Relaxed structures: BaSn2

In BaSn2, a fraction x of the Ba atoms was replaced by Sr. Every composition used one cell of 24 atoms with 8 of these sites, and the atoms and the lattice relaxed.

BaSn2 (Pnma), relaxed in PBEsol:
{"group": "Pnma", "cell": {"a": 9.464, "b": 7.231, "c": 11.982}, "sites": [["Ba", "4c", 0.0206, 0.25, 0.8189], ["Ba", "4c", 0.1581, 0.75, 0.5873], ["Sn", "4c", 0.0542, 0.75, 0.8888], ["Sn", "4c", 0.1852, 0.25, 0.5523], ["Sn", "8d", 0.1809, 0.0462, 0.3405]]}

BaSn2 (Pnma), relaxed in HSE03:
{"group": "Pnma", "cell": {"a": 9.743, "b": 7.357, "c": 12.385}, "sites": [["Ba", "4c", 0.0187, 0.25, 0.8107], ["Ba", "4c", 0.1515, 0.75, 0.5915], ["Sn", "4c", 0.0594, 0.75, 0.9022], ["Sn", "4c", 0.1927, 0.25, 0.5501], ["Sn", "8d", 0.1887, 0.0506, 0.3451]]}

Ba3SrSn8 (Pmn21), relaxed in r2SCAN:
{"group": "Pmn2_1", "cell": {"a": 7.301, "b": 9.636, "c": 12.356}, "sites": [["Ba", "2a", 0, 0.0945, 0.0922], ["Ba", "2a", 0, 0.2678, 0.6942], ["Ba", "2a", 0, 0.604, 0.407], ["Sn", "2a", 0, 0.201, 0.4079], ["Sn", "2a", 0, 0.4448, 0.9483], ["Sn", "2a", 0, 0.6933, 0.0922], ["Sn", "2a", 0, 0.9462, 0.5516], ["Sn", "4b", 0.2002, 0.4391, 0.1538], ["Sn", "4b", 0.202, 0.9502, 0.3468], ["Sr", "2a", 0, 0.7633, 0.8053]]}

Ba3SrSn8 (Pmn21), relaxed in HSE06:
{"group": "Pmn2_1", "cell": {"a": 7.285, "b": 9.629, "c": 12.3}, "sites": [["Ba", "2a", 0, 0.0954, 0.0915], ["Ba", "2a", 0, 0.2687, 0.6932], ["Ba", "2a", 0, 0.6048, 0.4079], ["Sn", "2a", 0, 0.2009, 0.4062], ["Sn", "2a", 0, 0.4448, 0.9483], ["Sn", "2a", 0, 0.6934, 0.0936], ["Sn", "2a", 0, 0.9464, 0.5517], ["Sn", "4b", 0.2002, 0.4385, 0.1549], ["Sn", "4b", 0.2021, 0.949, 0.3459], ["Sr", "2a", 0, 0.7642, 0.8061]]}

Ba3SrSn8 (Pmn21), relaxed in HSE03:
{"group": "Pmn2_1", "cell": {"a": 7.29, "b": 9.636, "c": 12.291}, "sites": [["Ba", "2a", 0, 0.0952, 0.0913], ["Ba", "2a", 0, 0.269, 0.6927], ["Ba", "2a", 0, 0.6047, 0.4081], ["Sn", "2a", 0, 0.2011, 0.4052], ["Sn", "2a", 0, 0.4445, 0.9481], ["Sn", "2a", 0, 0.6935, 0.0944], ["Sn", "2a", 0, 0.9462, 0.552], ["Sn", "4b", 0.2006, 0.438, 0.1553], ["Sn", "4b", 0.2024, 0.9485, 0.3456], ["Sr", "2a", 0, 0.7644, 0.8066]]}

Ba3Sr5Sn16 (Pm), relaxed in r2SCAN:
{"group": "Pm", "cell": {"a": 9.673, "b": 7.188, "c": 12.132, "beta": 90.23}, "sites": [["Ba", "1a", 0.0224, 0, 0.8149], ["Ba", "1b", 0.4771, 0.5, 0.313], ["Ba", "1b", 0.9813, 0.5, 0.1846], ["Sn", "1a", 0.1986, 0, 0.5588], ["Sn", "1a", 0.442, 0, 0.4039], ["Sn", "1a", 0.6925, 0, 0.9436], ["Sn", "1a", 0.9387, 0, 0.1026], ["Sn", "1b", 0.0654, 0.5, 0.8934], ["Sn", "1b", 0.311, 0.5, 0.0507], ["Sn", "1b", 0.5533, 0.5, 0.6012], ["Sn", "1b", 0.8049, 0.5, 0.4465], ["Sn", "2c", 0.1854, 0.2031, 0.3498], ["Sn", "2c", 0.3213, 0.2951, 0.8424], ["Sn", "2c", 0.6835, 0.2044, 0.1519], ["Sn", "2c", 0.8079, 0.2947, 0.655], ["Sr", "1a", 0.3553, 0, 0.0942], ["Sr", "1a", 0.5223, 0, 0.6885], ["Sr", "1a", 0.8527, 0, 0.4087], ["Sr", "1b", 0.1387, 0.5, 0.5915], ["Sr", "1b", 0.6477, 0.5, 0.9056]]}

Ba3Sr5Sn16 (Pm), relaxed in HSE06:
{"group": "Pm", "cell": {"a": 9.671, "b": 7.178, "c": 12.076, "beta": 90.28}, "sites": [["Ba", "1a", 0.023, 0, 0.8161], ["Ba", "1b", 0.4761, 0.5, 0.3139], ["Ba", "1b", 0.9806, 0.5, 0.1835], ["Sn", "1a", 0.1987, 0, 0.5587], ["Sn", "1a", 0.4423, 0, 0.4021], ["Sn", "1a", 0.6928, 0, 0.944], ["Sn", "1a", 0.939, 0, 0.1045], ["Sn", "1b", 0.0648, 0.5, 0.892], ["Sn", "1b", 0.3108, 0.5, 0.0506], ["Sn", "1b", 0.5535, 0.5, 0.6025], ["Sn", "1b", 0.8047, 0.5, 0.4464], ["Sn", "2c", 0.185, 0.2031, 0.3482], ["Sn", "2c", 0.3211, 0.295, 0.8409], ["Sn", "2c", 0.6833, 0.2045, 0.1537], ["Sn", "2c", 0.8087, 0.2947, 0.6563], ["Sr", "1a", 0.3557, 0, 0.0928], ["Sr", "1a", 0.5231, 0, 0.6876], ["Sr", "1a", 0.8533, 0, 0.4103], ["Sr", "1b", 0.1384, 0.5, 0.59], ["Sr", "1b", 0.647, 0.5, 0.9071]]}

Ba3Sr5Sn16 (Pm), relaxed in HSE03:
{"group": "Pm", "cell": {"a": 9.655, "b": 7.186, "c": 12.067, "beta": 90.29}, "sites": [["Ba", "1a", 0.023, 0, 0.817], ["Ba", "1b", 0.4761, 0.5, 0.3147], ["Ba", "1b", 0.9805, 0.5, 0.1827], ["Sn", "1a", 0.1979, 0, 0.5587], ["Sn", "1a", 0.4428, 0, 0.4004], ["Sn", "1a", 0.6918, 0, 0.9438], ["Sn", "1a", 0.9399, 0, 0.1064], ["Sn", "1b", 0.0643, 0.5, 0.8905], ["Sn", "1b", 0.3117, 0.5, 0.0507], ["Sn", "1b", 0.5525, 0.5, 0.6043], ["Sn", "1b", 0.8056, 0.5, 0.4462], ["Sn", "2c", 0.184, 0.2036, 0.3478], ["Sn", "2c", 0.3222, 0.2944, 0.8407], ["Sn", "2c", 0.6825, 0.205, 0.1539], ["Sn", "2c", 0.8094, 0.2944, 0.6565], ["Sr", "1a", 0.3545, 0, 0.0928], ["Sr", "1a", 0.5232, 0, 0.6865], ["Sr", "1a", 0.8519, 0, 0.4104], ["Sr", "1b", 0.1396, 0.5, 0.5898], ["Sr", "1b", 0.6486, 0.5, 0.9073]]}

BaSr7Sn16 (Pm), relaxed in r2SCAN:
{"group": "Pm", "cell": {"a": 9.493, "b": 7.131, "c": 12.052, "beta": 90.25}, "sites": [["Ba", "1a", 0.0186, 0, 0.8114], ["Sn", "1a", 0.197, 0, 0.555], ["Sn", "1a", 0.4507, 0, 0.4036], ["Sn", "1a", 0.6906, 0, 0.9473], ["Sn", "1a", 0.9478, 0, 0.1029], ["Sn", "1b", 0.057, 0.5, 0.9019], ["Sn", "1b", 0.306, 0.5, 0.058], ["Sn", "1b", 0.5449, 0.5, 0.5921], ["Sn", "1b", 0.7994, 0.5, 0.4395], ["Sn", "2c", 0.1912, 0.2064, 0.3449], ["Sn", "2c", 0.3178, 0.2947, 0.8479], ["Sn", "2c", 0.6894, 0.2077, 0.1566], ["Sn", "2c", 0.8034, 0.2942, 0.6499], ["Sr", "1a", 0.3559, 0, 0.0948], ["Sr", "1a", 0.5185, 0, 0.6918], ["Sr", "1a", 0.8545, 0, 0.4082], ["Sr", "1b", 0.1425, 0.5, 0.5913], ["Sr", "1b", 0.4779, 0.5, 0.3073], ["Sr", "1b", 0.6527, 0.5, 0.9061], ["Sr", "1b", 0.9824, 0.5, 0.1904]]}

BaSr7Sn16 (Pm), relaxed in HSE06:
{"group": "Pm", "cell": {"a": 9.508, "b": 7.119, "c": 12.007, "beta": 90.31}, "sites": [["Ba", "1a", 0.0192, 0, 0.8124], ["Sn", "1a", 0.1975, 0, 0.5553], ["Sn", "1a", 0.4508, 0, 0.4024], ["Sn", "1a", 0.6911, 0, 0.9473], ["Sn", "1a", 0.9475, 0, 0.1042], ["Sn", "1b", 0.057, 0.5, 0.9003], ["Sn", "1b", 0.3057, 0.5, 0.0576], ["Sn", "1b", 0.545, 0.5, 0.5934], ["Sn", "1b", 0.7987, 0.5, 0.4394], ["Sn", "2c", 0.191, 0.2063, 0.3441], ["Sn", "2c", 0.3176, 0.2946, 0.8464], ["Sn", "2c", 0.6892, 0.2079, 0.1577], ["Sn", "2c", 0.804, 0.2943, 0.6511], ["Sr", "1a", 0.3568, 0, 0.0938], ["Sr", "1a", 0.5194, 0, 0.691], ["Sr", "1a", 0.8558, 0, 0.4094], ["Sr", "1b", 0.1414, 0.5, 0.5902], ["Sr", "1b", 0.477, 0.5, 0.3081], ["Sr", "1b", 0.6516, 0.5, 0.9072], ["Sr", "1b", 0.982, 0.5, 0.1893]]}

BaSr7Sn16 (Pm), relaxed in HSE03:
{"group": "Pm", "cell": {"a": 9.505, "b": 7.124, "c": 11.989, "beta": 90.31}, "sites": [["Ba", "1a", 0.0194, 0, 0.8135], ["Sn", "1a", 0.1966, 0, 0.5555], ["Sn", "1a", 0.451, 0, 0.4008], ["Sn", "1a", 0.6901, 0, 0.9469], ["Sn", "1a", 0.9481, 0, 0.106], ["Sn", "1b", 0.0567, 0.5, 0.8987], ["Sn", "1b", 0.3064, 0.5, 0.0578], ["Sn", "1b", 0.5448, 0.5, 0.5953], ["Sn", "1b", 0.7996, 0.5, 0.4392], ["Sn", "2c", 0.1899, 0.207, 0.3436], ["Sn", "2c", 0.3186, 0.294, 0.846], ["Sn", "2c", 0.6883, 0.2085, 0.158], ["Sn", "2c", 0.8051, 0.2938, 0.6515], ["Sr", "1a", 0.3559, 0, 0.0936], ["Sr", "1a", 0.5196, 0, 0.6898], ["Sr", "1a", 0.8547, 0, 0.4097], ["Sr", "1b", 0.1423, 0.5, 0.5901], ["Sr", "1b", 0.4768, 0.5, 0.3093], ["Sr", "1b", 0.6524, 0.5, 0.9073], ["Sr", "1b", 0.9817, 0.5, 0.1882]]}

SrSn2 (Pnma), relaxed in r2SCAN:
{"group": "Pnma", "cell": {"a": 9.419, "b": 7.101, "c": 12.0}, "sites": [["Sn", "4c", 0.0467, 0.75, 0.9049], ["Sn", "4c", 0.1968, 0.25, 0.5575], ["Sn", "8d", 0.1927, 0.0428, 0.3464], ["Sr", "4c", 0.018, 0.25, 0.8068], ["Sr", "4c", 0.1457, 0.75, 0.5928]]}

SrSn2 (Pnma), relaxed in HSE06:
{"group": "Pnma", "cell": {"a": 9.444, "b": 7.095, "c": 11.974}, "sites": [["Sn", "4c", 0.0469, 0.75, 0.9041], ["Sn", "4c", 0.1975, 0.25, 0.5574], ["Sn", "8d", 0.1927, 0.043, 0.3455], ["Sr", "4c", 0.0187, 0.25, 0.8074], ["Sr", "4c", 0.1444, 0.75, 0.5917]]}

SrSn2 (Pnma), relaxed in HSE03:
{"group": "Pnma", "cell": {"a": 9.442, "b": 7.094, "c": 11.943}, "sites": [["Sn", "4c", 0.0467, 0.75, 0.9021], ["Sn", "4c", 0.1966, 0.25, 0.5577], ["Sn", "8d", 0.1916, 0.0423, 0.345], ["Sr", "4c", 0.019, 0.25, 0.8087], ["Sr", "4c", 0.145, 0.75, 0.5916]]}
